Relaxed structures: Bi2RuFeO6

A uniaxial stress strained Bi2RuFeO6 along [0001]. Positive strain is tensile. The atoms and the rest of the lattice relaxed, so that the only stress is the imposed one.

Bi2RuFeO6 (R3), +1.2% uniaxial strain along [0001], spin-polarized, relaxed in PBEsol (VASP):
{"group": "R3", "cell": {"a": 5.603, "c": 13.446}, "sites": [["Bi", "3a", 0, 0, 0.4927], ["Bi", "3a", 0, 0, 0.9893], ["Fe", "3a", 0, 0, 0.724], ["O", "9b", 0.0932, 0.3548, 0.2868], ["O", "9b", 0.0959, 0.7455, 0.7904], ["Ru", "3a", 0, 0, 0.2164]]}

Bi2RuFeO6 (R3), +2.4% uniaxial strain along [0001], spin-polarized, relaxed in PBEsol (VASP):
{"group": "R3", "cell": {"a": 5.588, "c": 13.605}, "sites": [["Bi", "3a", 0, 0, 0.4946], ["Bi", "3a", 0, 0, 0.9907], ["Fe", "3a", 0, 0, 0.7239], ["O", "9b", 0.0935, 0.3539, 0.2865], ["O", "9b", 0.0968, 0.7463, 0.7899], ["Ru", "3a", 0, 0, 0.2155]]}

Bi2RuFeO6 (R3), +3.6% uniaxial strain along [0001], spin-polarized, relaxed in PBEsol (VASP):
{"group": "R3", "cell": {"a": 5.572, "c": 13.765}, "sites": [["Bi", "3a", 0, 0, 0.0081], ["Bi", "3a", 0, 0, 0.5036], ["Fe", "3a", 0, 0, 0.2763], ["O", "9b", 0.0172, 0.5864, 0.5439], ["O", "9b", 0.0196, 0.427, 0.047], ["Ru", "3a", 0, 0, 0.7853]]}

Bi2RuFeO6 (R3), +3.6% uniaxial strain along [0001], other dimensions held, spin-polarized, relaxed in PBEsol (VASP):
{"group": "R3", "cell": {"a": 5.618, "c": 13.765}, "sites": [["Bi", "3a", 0, 0, 0.0073], ["Bi", "3a", 0, 0, 0.5023], ["Fe", "3a", 0, 0, 0.2755], ["O", "9b", 0.0178, 0.5867, 0.5442], ["O", "9b", 0.019, 0.4262, 0.0476], ["Ru", "3a", 0, 0, 0.7857]]}
